Relaxed structures: SnVAsO6

In SnVAsO6, every V atom was replaced by P, Nb, Sb or Ta. Each began in the structure of SnVAsO6, and the atoms and the lattice relaxed within its symmetry.

SnVAsO6 (P312), spin-polarized, not the ground state, relaxed in LDA+U (VASP):
{"group": "P312", "cell": {"a": 4.958, "c": 4.362}, "sites": [["As", "1f", "2/3", "1/3", 0.5], ["O", "6l", 0.3589, 0.0197, 0.7336], ["Sn", "1a", 0, 0, 0], ["V", "1d", "1/3", "2/3", 0.5]]}

SnVAsO6 (P312), spin-polarized, not the ground state, relaxed in SOGGA (VASP):
{"group": "P312", "cell": {"a": 4.969, "c": 4.443}, "sites": [["As", "1f", "2/3", "1/3", 0.5], ["O", "6l", 0.3594, 0.0089, 0.7322], ["Sn", "1a", 0, 0, 0], ["V", "1d", "1/3", "2/3", 0.5]]}

SnVAsO6 (P312), spin-polarized, not the ground state, relaxed in HISS (our DFT code):
{"group": "P312", "cell": {"a": 4.905, "c": 4.362}, "sites": [["As", "1f", "2/3", "1/3", 0.5], ["O", "6l", 0.3587, 0.0237, 0.7305], ["Sn", "1a", 0, 0, 0], ["V", "1d", "1/3", "2/3", 0.5]]}

SnPAsO6 (P312), relaxed in PBEsol (our DFT code):
{"group": "P312", "cell": {"a": 4.739, "c": 5.399}, "sites": [["As", "1f", "2/3", "1/3", 0.5], ["O", "6l", 0.0186, 0.3919, 0.6845], ["P", "1d", "1/3", "2/3", 0.5], ["Sn", "1a", 0, 0, 0]]}

SnPAsO6 (P312), relaxed in SOGGA (VASP):
{"group": "P312", "cell": {"a": 4.74, "c": 5.386}, "sites": [["As", "1f", "2/3", "1/3", 0.5], ["O", "6l", 0.0194, 0.3919, 0.6852], ["P", "1d", "1/3", "2/3", 0.5], ["Sn", "1a", 0, 0, 0]]}

SnPAsO6 (P312), relaxed in HSE06 (our DFT code):
{"group": "P312", "cell": {"a": 4.706, "c": 5.461}, "sites": [["As", "1f", "2/3", "1/3", 0.5], ["O", "6l", 0.0175, 0.3911, 0.6798], ["P", "1d", "1/3", "2/3", 0.5], ["Sn", "1a", 0, 0, 0]]}

SnPAsO6 (P312), relaxed in HISS (our DFT code):
{"group": "P312", "cell": {"a": 4.673, "c": 5.449}, "sites": [["As", "1f", "2/3", "1/3", 0.5], ["O", "6l", 0.017, 0.3906, 0.6782], ["P", "1d", "1/3", "2/3", 0.5], ["Sn", "1a", 0, 0, 0]]}

SnNbAsO6 (P312), unstable to distortion according to a learned potential, relaxed in PBEsol (our DFT code):
{"group": "P312", "cell": {"a": 5.237, "c": 4.457}, "sites": [["As", "1f", "2/3", "1/3", 0.5], ["Nb", "1d", "1/3", "2/3", 0.5], ["O", "6l", 0.0185, 0.3438, 0.7419], ["Sn", "1a", 0, 0, 0]]}

SnNbAsO6 (P312), unstable to distortion according to a learned potential, relaxed in SOGGA (VASP):
{"group": "P312", "cell": {"a": 5.231, "c": 4.446}, "sites": [["As", "1f", "2/3", "1/3", 0.5], ["Nb", "1d", "1/3", "2/3", 0.5], ["O", "6l", 0.0184, 0.344, 0.7418], ["Sn", "1a", 0, 0, 0]]}

SnNbAsO6 (P312), unstable to distortion according to a learned potential, relaxed in HSE06 (our DFT code):
{"group": "P312", "cell": {"a": 5.222, "c": 4.459}, "sites": [["As", "1f", "2/3", "1/3", 0.5], ["Nb", "1d", "1/3", "2/3", 0.5], ["O", "6l", 0.0197, 0.3426, 0.7405], ["Sn", "1a", 0, 0, 0]]}

SnNbAsO6 (P312), unstable to distortion according to a learned potential, relaxed in HISS (our DFT code):
{"group": "P312", "cell": {"a": 5.201, "c": 4.425}, "sites": [["As", "1f", "2/3", "1/3", 0.5], ["Nb", "1d", "1/3", "2/3", 0.5], ["O", "6l", 0.0198, 0.3416, 0.7404], ["Sn", "1a", 0, 0, 0]]}

SnSbAsO6 (P312), relaxed in PBEsol (our DFT code):
{"group": "P312", "cell": {"a": 5.124, "c": 5.281}, "sites": [["As", "1f", "2/3", "1/3", 0.5], ["O", "6l", 0.3879, 0.0204, 0.7032], ["Sb", "1d", "1/3", "2/3", 0.5], ["Sn", "1a", 0, 0, 0]]}

SnSbAsO6 (P312), relaxed in SOGGA (VASP):
{"group": "P312", "cell": {"a": 5.121, "c": 5.266}, "sites": [["As", "1f", "2/3", "1/3", 0.5], ["O", "6l", 0.3872, 0.0199, 0.7043], ["Sb", "1d", "1/3", "2/3", 0.5], ["Sn", "1a", 0, 0, 0]]}

SnSbAsO6 (P312), relaxed in HSE06 (our DFT code):
{"group": "P312", "cell": {"a": 5.089, "c": 5.373}, "sites": [["As", "1f", "2/3", "1/3", 0.5], ["O", "6l", 0.3885, 0.0205, 0.6963], ["Sb", "1d", "1/3", "2/3", 0.5], ["Sn", "1a", 0, 0, 0]]}

SnSbAsO6 (P312), relaxed in HISS (our DFT code):
{"group": "P312", "cell": {"a": 5.052, "c": 5.364}, "sites": [["As", "1f", "2/3", "1/3", 0.5], ["O", "6l", 0.3885, 0.0206, 0.6939], ["Sb", "1d", "1/3", "2/3", 0.5], ["Sn", "1a", 0, 0, 0]]}

SnTaAsO6 (P312), unstable to distortion according to a learned potential, relaxed in PBEsol (our DFT code):
{"group": "P312", "cell": {"a": 5.243, "c": 4.465}, "sites": [["As", "1f", "2/3", "1/3", 0.5], ["O", "6l", 0.0199, 0.3441, 0.7422], ["Sn", "1a", 0, 0, 0], ["Ta", "1d", "1/3", "2/3", 0.5]]}

SnTaAsO6 (P312), unstable to distortion according to a learned potential, relaxed in LDA+U (VASP):
{"group": "P312", "cell": {"a": 5.224, "c": 4.416}, "sites": [["As", "1f", "2/3", "1/3", 0.5], ["O", "6l", 0.0188, 0.3436, 0.7426], ["Sn", "1a", 0, 0, 0], ["Ta", "1d", "1/3", "2/3", 0.5]]}

SnTaAsO6 (P312), unstable to distortion according to a learned potential, relaxed in SOGGA (VASP):
{"group": "P312", "cell": {"a": 5.24, "c": 4.456}, "sites": [["As", "1f", "2/3", "1/3", 0.5], ["O", "6l", 0.0192, 0.3439, 0.7424], ["Sn", "1a", 0, 0, 0], ["Ta", "1d", "1/3", "2/3", 0.5]]}

SnTaAsO6 (P312), unstable to distortion according to a learned potential, relaxed in HSE06 (our DFT code):
{"group": "P312", "cell": {"a": 5.231, "c": 4.466}, "sites": [["As", "1f", "2/3", "1/3", 0.5], ["O", "6l", 0.0203, 0.3424, 0.741], ["Sn", "1a", 0, 0, 0], ["Ta", "1d", "1/3", "2/3", 0.5]]}

SnTaAsO6 (P312), unstable to distortion according to a learned potential, relaxed in HISS (our DFT code):
{"group": "P312", "cell": {"a": 5.21, "c": 4.433}, "sites": [["As", "1f", "2/3", "1/3", 0.5], ["O", "6l", 0.0203, 0.3414, 0.741], ["Sn", "1a", 0, 0, 0], ["Ta", "1d", "1/3", "2/3", 0.5]]}

SnPAsO6 (P312), held on the lattice of SnVAsO6, relaxed in r2SCAN (our DFT code):
{"group": "P312", "cell": {"a": 4.955, "c": 4.402}, "sites": [["As", "1f", "2/3", "1/3", 0.5], ["O", "6l", 0.0204, 0.4065, 0.7195], ["P", "1d", "1/3", "2/3", 0.5], ["Sn", "1a", 0, 0, 0]]}

SnPAsO6 (P312), held on the lattice of SnVAsO6, relaxed in PBEsol (our DFT code):
{"group": "P312", "cell": {"a": 4.97, "c": 4.456}, "sites": [["As", "1f", "2/3", "1/3", 0.5], ["O", "6l", 0.0217, 0.4057, 0.7188], ["P", "1d", "1/3", "2/3", 0.5], ["Sn", "1a", 0, 0, 0]]}

SnPAsO6 (P312), held on the lattice of SnVAsO6, relaxed in SOGGA (VASP):
{"group": "P312", "cell": {"a": 4.969, "c": 4.445}, "sites": [["As", "1f", "2/3", "1/3", 0.5], ["O", "6l", 0.0227, 0.4055, 0.7193], ["P", "1d", "1/3", "2/3", 0.5], ["Sn", "1a", 0, 0, 0]]}

SnPAsO6 (P312), held on the lattice of SnVAsO6, relaxed in HSE06 (our DFT code):
{"group": "P312", "cell": {"a": 4.934, "c": 4.392}, "sites": [["As", "1f", "2/3", "1/3", 0.5], ["O", "6l", 0.0191, 0.4078, 0.7184], ["P", "1d", "1/3", "2/3", 0.5], ["Sn", "1a", 0, 0, 0]]}

SnPAsO6 (P312), held on the lattice of SnVAsO6, relaxed in HISS (our DFT code):
{"group": "P312", "cell": {"a": 4.905, "c": 4.363}, "sites": [["As", "1f", "2/3", "1/3", 0.5], ["O", "6l", 0.0183, 0.4086, 0.7175], ["P", "1d", "1/3", "2/3", 0.5], ["Sn", "1a", 0, 0, 0]]}
